Relaxed structures: CaCu2Sb2O4Se2

In CaCu2Sb2O4Se2, one Se atom in 8 was replaced by P or As. All runs used one cell of 44 atoms, in which the atoms and the lattice relaxed.

CaCu2Sb2O4Se2 (P-1), relaxed in r2SCAN+D3(BJ):
{"group": "P-1", "cell": {"a": 3.727, "b": 3.727, "c": 13.04, "alpha": 98.2, "beta": 98.2, "gamma": 90.0}, "sites": [["Ca", "1a", 0, 0, 0], ["Cu", "2i", 0.2501, 0.7501, 0.5], ["O", "2i", 0.0586, 0.5586, 0.1174], ["O", "2i", 0.4414, 0.9414, 0.8826], ["Sb", "2i", 0.4058, 0.4057, 0.811], ["Se", "2i", 0.1901, 0.1906, 0.3802]]}

CaCu2Sb2O4Se2 (P-1), relaxed in rVV10:
{"group": "P-1", "cell": {"a": 3.805, "b": 3.806, "c": 13.305, "alpha": 98.2, "beta": 98.21, "gamma": 90.0}, "sites": [["Ca", "1a", 0, 0, 0], ["Cu", "2i", 0.2502, 0.7498, 0.5], ["O", "2i", 0.0576, 0.5575, 0.1154], ["O", "2i", 0.4424, 0.9424, 0.8846], ["Sb", "2i", 0.4066, 0.4065, 0.8127], ["Se", "2i", 0.1894, 0.1892, 0.3792]]}

CaCu2Sb2O4Se2 (P-1), relaxed in HSE06+D3(BJ):
{"group": "P-1", "cell": {"a": 3.689, "b": 3.689, "c": 12.573, "alpha": 98.42, "beta": 98.43, "gamma": 90.0}, "sites": [["Ca", "1a", 0, 0, 0], ["Cu", "2i", 0.25, 0.75, 0.5], ["O", "2i", 0.0608, 0.5607, 0.1217], ["O", "2i", 0.4392, 0.9392, 0.8783], ["Sb", "2i", 0.4021, 0.4022, 0.804], ["Se", "2i", 0.1872, 0.1872, 0.3743]]}

P substituting for Se in CaCu2Sb2O4Se2 (P-1), 1 in 8, relaxed in r2SCAN+D3(BJ):
44
Lattice="7.4532 0 0.0011 0 -7.4533 0.0001 1.8617 1.8635 -12.7356" pbc="T T T"
Ca 1.86 -1.863 -12.718
Ca 5.587 -1.863 -12.733
Ca 9.314 1.863 -12.732
O 3.726 -5.589 -11.249
O 7.448 -5.589 -11.247
O 1.86 -3.729 -11.216
O 5.587 -3.728 -11.247
O 3.726 -1.863 -11.218
O 7.447 -1.863 -11.214
O 1.86 0.003 -11.218
O 5.587 0.002 -11.248
Sb 3.733 -3.736 -10.317
Sb 7.44 -3.736 -10.315
Sb 3.733 0.009 -10.317
Sb 7.441 0.01 -10.316
Se 1.863 -5.589 -7.907
Se 1.863 -1.864 -7.908
Se 5.592 -1.864 -7.906
P 5.594 -5.589 -7.704
Cu 3.749 -5.59 -6.398
Cu 7.434 -5.59 -6.393
Cu 1.865 -3.722 -6.376
Cu 5.592 -3.748 -6.395
Cu 3.723 -1.863 -6.377
Cu 7.459 -1.863 -6.374
Cu 1.864 -0.004 -6.377
Cu 5.591 0.021 -6.396
Se 3.73 -3.728 -4.86
Se 7.453 -3.728 -4.857
Se 3.729 0.002 -4.86
Se 7.453 0.001 -4.857
Sb 1.86 -5.587 -2.416
Sb 5.592 -5.587 -2.409
Sb 1.86 -1.867 -2.408
Sb 5.592 -1.866 -2.415
O 3.721 -5.588 -1.503
O 7.458 -5.588 -1.487
O 1.861 -3.721 -1.494
O 5.591 -3.721 -1.487
O 3.72 -1.865 -1.509
O 7.458 -1.865 -1.493
O 1.861 -0.006 -1.509
O 5.591 -0.005 -1.503
Ca 3.725 0 -0.01

P substituting for Se in CaCu2Sb2O4Se2 (P-1), 1 in 8, relaxed in rVV10:
44
Lattice="7.6107 -0.0001 0.0014 0.0001 -7.6106 -0.0006 1.9004 1.9016 -13.0051" pbc="T T T"
Ca 1.899 -1.904 -12.992
Ca 5.705 -1.904 -13.003
Ca 1.9 1.901 -13.004
O 3.804 -5.709 -11.513
O 7.606 -5.709 -11.511
O 1.899 -3.809 -11.487
O 5.705 -3.809 -11.511
O 3.804 -1.905 -11.489
O 7.605 -1.905 -11.485
O 1.899 0.001 -11.489
O 5.705 0 -11.512
Sb 3.81 -3.815 -10.562
Sb 7.599 -3.815 -10.56
Sb 3.809 0.006 -10.563
Sb 7.599 0.006 -10.561
Se 1.902 -5.708 -8.086
Se 1.902 -1.903 -8.074
Se 5.708 -1.904 -8.085
P 5.71 -5.707 -7.87
Cu 3.83 -5.708 -6.538
Cu 7.587 -5.708 -6.534
Cu 1.904 -3.804 -6.505
Cu 5.708 -3.829 -6.535
Cu 3.804 -1.902 -6.504
Cu 7.612 -1.902 -6.504
Cu 1.904 -0.002 -6.504
Cu 5.708 0.024 -6.536
Se 3.808 -3.808 -4.948
Se 7.609 -3.807 -4.947
Se 3.808 0.003 -4.947
Se 7.608 0.003 -4.947
Sb 1.9 -5.706 -2.445
Sb 5.71 -5.706 -2.436
Sb 1.9 -1.905 -2.434
Sb 5.71 -1.905 -2.444
O 3.799 -5.707 -1.508
O 7.616 -5.707 -1.494
O 1.901 -3.8 -1.5
O 5.709 -3.8 -1.494
O 3.799 -1.904 -1.512
O 7.616 -1.904 -1.499
O 1.901 -0.006 -1.512
O 5.709 -0.006 -1.507
Ca 3.805 0 -0.008

P substituting for Se in CaCu2Sb2O4Se2 (P-1), 1 in 8, relaxed in HSE06+D3(BJ):
44
Lattice="7.37 0.0001 0.0022 -0.0001 -7.3692 -0.0043 1.839 1.8349 -12.2867" pbc="T T T"
Ca 1.837 -1.852 -12.266
Ca 5.523 -1.852 -12.285
Ca 9.208 1.833 -12.281
O 3.682 -5.535 -10.807
O 7.362 -5.535 -10.805
O 1.836 -3.699 -10.76
O 5.524 -3.697 -10.804
O 3.683 -1.855 -10.766
O 7.361 -1.855 -10.759
O 1.836 -0.006 -10.766
O 5.524 -0.007 -10.804
Sb 3.693 -3.708 -9.869
Sb 7.35 -3.71 -9.866
Sb 3.691 0.001 -9.867
Sb 7.352 0.002 -9.865
Se 1.836 -5.526 -7.705
Se 5.528 -1.852 -7.703
Se 1.839 -1.847 -7.71
P 5.54 -5.511 -7.55
Cu 3.712 -5.527 -6.183
Cu 7.348 -5.526 -6.167
Cu 1.842 -3.685 -6.156
Cu 5.528 -3.707 -6.165
Cu 3.681 -1.842 -6.157
Cu 7.371 -1.841 -6.156
Cu 1.846 -0.005 -6.154
Cu 5.529 0.026 -6.182
Se 3.684 -3.688 -4.621
Se 7.371 -3.682 -4.615
Se 3.691 0.002 -4.625
Se 7.369 -0.001 -4.62
Sb 1.838 -5.524 -2.416
Sb 5.53 -5.524 -2.41
Sb 1.837 -1.847 -2.404
Sb 5.53 -1.847 -2.412
O 3.678 -5.526 -1.501
O 7.375 -5.526 -1.48
O 1.839 -3.678 -1.489
O 5.528 -3.68 -1.479
O 3.676 -1.846 -1.507
O 7.376 -1.846 -1.486
O 1.839 -0.009 -1.506
O 5.528 -0.007 -1.497
Ca 3.683 -0.002 -0.013

As substituting for Se in CaCu2Sb2O4Se2 (P-1), 1 in 8, relaxed in r2SCAN+D3(BJ):
44
Lattice="7.4465 0 0.0023 0 -7.4461 -0.0007 1.8579 1.8603 -12.7941" pbc="T T T"
Ca 1.857 -1.863 -12.777
O 3.719 -5.586 -11.31
O 7.44 -5.586 -11.309
O 1.856 -3.728 -11.266
O 5.58 -3.726 -11.309
O 3.721 -1.863 -11.268
O 7.438 -1.863 -11.264
O 1.856 0.002 -11.268
O 5.58 0 -11.309
Sb 3.73 -3.737 -10.374
Sb 7.428 -3.738 -10.373
Sb 3.73 0.01 -10.375
Sb 7.429 0.011 -10.373
Se 1.86 -5.585 -7.934
As 5.588 -5.584 -7.935
Se 1.861 -1.862 -7.933
Se 5.585 -1.863 -7.933
Cu 3.736 -5.585 -6.407
Cu 7.434 -5.585 -6.403
Cu 1.862 -3.72 -6.398
Cu 5.585 -3.736 -6.405
Cu 3.719 -1.861 -6.397
Cu 7.449 -1.861 -6.396
Cu 1.862 -0.004 -6.396
Cu 5.585 0.012 -6.405
Se 3.725 -3.726 -4.873
Se 7.444 -3.725 -4.872
Se 3.725 0.002 -4.872
Se 7.444 0.002 -4.87
Sb 1.858 -5.581 -2.418
Sb 5.589 -5.58 -2.41
Sb 1.858 -1.866 -2.41
Sb 5.589 -1.865 -2.417
O 3.719 -5.583 -1.505
O 7.45 -5.583 -1.482
O 1.859 -3.719 -1.489
O 5.587 -3.72 -1.482
O 3.718 -1.864 -1.509
O 7.45 -1.864 -1.487
O 1.859 -0.005 -1.509
O 5.586 -0.004 -1.504
Ca 3.722 -3.723 -0.001
Ca 3.722 0 -0.018
Ca 7.446 0 0.001

As substituting for Se in CaCu2Sb2O4Se2 (P-1), 1 in 8, relaxed in rVV10:
44
Lattice="7.6037 -0.0001 0.0017 0.0001 -7.6036 -0.0002 1.8981 1.9005 -13.0775" pbc="T T T"
Ca 1.898 -1.901 -13.066
O 3.799 -5.703 -11.59
O 7.599 -5.703 -11.588
O 1.897 -3.805 -11.553
O 5.699 -3.803 -11.588
O 3.801 -1.902 -11.554
O 7.598 -1.902 -11.552
O 1.897 0.002 -11.555
O 5.699 0.001 -11.589
Sb 3.808 -3.812 -10.635
Sb 7.589 -3.813 -10.634
Sb 3.808 0.01 -10.636
Sb 7.59 0.01 -10.635
Se 1.899 -5.704 -8.114
As 5.703 -5.702 -8.122
Se 1.9 -1.902 -8.106
Se 5.702 -1.902 -8.113
Cu 3.816 -5.704 -6.543
Cu 7.588 -5.703 -6.542
Cu 1.902 -3.8 -6.531
Cu 5.702 -3.817 -6.542
Cu 3.798 -1.901 -6.529
Cu 7.605 -1.9 -6.529
Cu 1.901 -0.003 -6.529
Cu 5.702 0.015 -6.543
Se 3.803 -3.804 -4.963
Se 7.602 -3.804 -4.963
Se 3.803 0.002 -4.961
Se 7.601 0.002 -4.962
Sb 1.898 -5.699 -2.448
Sb 5.706 -5.699 -2.438
Sb 1.898 -1.904 -2.438
Sb 5.706 -1.904 -2.447
O 3.798 -5.701 -1.512
O 7.608 -5.701 -1.492
O 1.899 -3.797 -1.497
O 5.705 -3.798 -1.492
O 3.797 -1.903 -1.515
O 7.608 -1.903 -1.496
O 1.899 -0.004 -1.516
O 5.704 -0.004 -1.511
Ca 3.801 -3.802 -0.004
Ca 3.801 0 -0.018
Ca 7.603 0 -0.003
